Computed properties of Ba2Sr4ZrO8 (I4/mmm)

This crystal was built from Sr6ZrO8 (Fm-3m) by replacing 33.3% of the Sr by Ba in an ordered pattern.

r2SCAN: meta-GGA DFT, gave the structure
HSE06: hybrid DFT, at the r2SCAN geometry
PBEsol: plane-wave DFT, relaxed for itself
SevenNet-0: machine-learned potential, relaxed for itself

Computing times, on virtual CPUs of a shared AMD EPYC server
Method | k-points | One run
r2SCAN | 4×4×4 | 44 s on 1 CPU
PBEsol | 4×4×4 | 27 s on 1 CPU
r2SCAN+D3(BJ) | 4×4×4 | 22 s on 1 CPU
HSE06 | 3×3×3 | 43 s on 2 CPUs
SevenNet-0 | n/a | 1 s on 1 CPU
One run is the wall time to compute the 15-atom cell from scratch, at fixed geometry with those k-points, plus any analysis of its bands, orbitals and charges, which differs between methods.

The crystal is tetragonal (I4/mmm). Its primitive cell in POSCAR format:
Ba2Sr4ZrO8
1.0
5.9879 2.117 -3.6668
6.0009 2.1078 3.6827
6.0009 -4.2433 0.0159
O Ba Sr Zr
8 2 4 1
Direct
0.25 0.25 0.25
0.75 0.75 0.75
0.7899 0.2101 0.2101
0.2101 0.7899 0.7899
0.2053 0.7947 0.2053
0.7947 0.2053 0.7947
0.2053 0.2053 0.7947
0.7947 0.7947 0.2053
0.5 0 0
0 0.5 0.5
0.5 0 0.5
0 0.5 0
0.5 0.5 0
0 0 0.5
0 0 0

Ba has 6 O at 2.60 to 2.63 Å; Sr has 6 O at 2.59 to 2.65 Å; Zr has 6 O at 2.13 to 2.19 Å.

Property | r2SCAN | HSE06 | PBEsol | SevenNet-0
Band gap (eV) | 3.43 | 4.42 | 2.95 | n/a
Formation energy (eV/atom) | −3.073 | n/a | −2.902 | −2.828
Volume per atom (Å³) | 18.67 | n/a | 18.23 | 19.13
Mean static permittivity | 20.2 | n/a | 23.3 | n/a
Bulk modulus (GPa) | n/a | n/a | 88 | 83
Harmonic-mean electron mass (m_e) | 0.569 | n/a | 0.641 | n/a

In r2SCAN the gap is direct; the valence edge is mainly O p.

At 0 K, r2SCAN finds no imaginary vibration at the zone centre. Its r2SCAN energy of mixing from Sr6ZrO8 and Ba6ZrO8 in the Fm-3m structure is +36 meV/atom.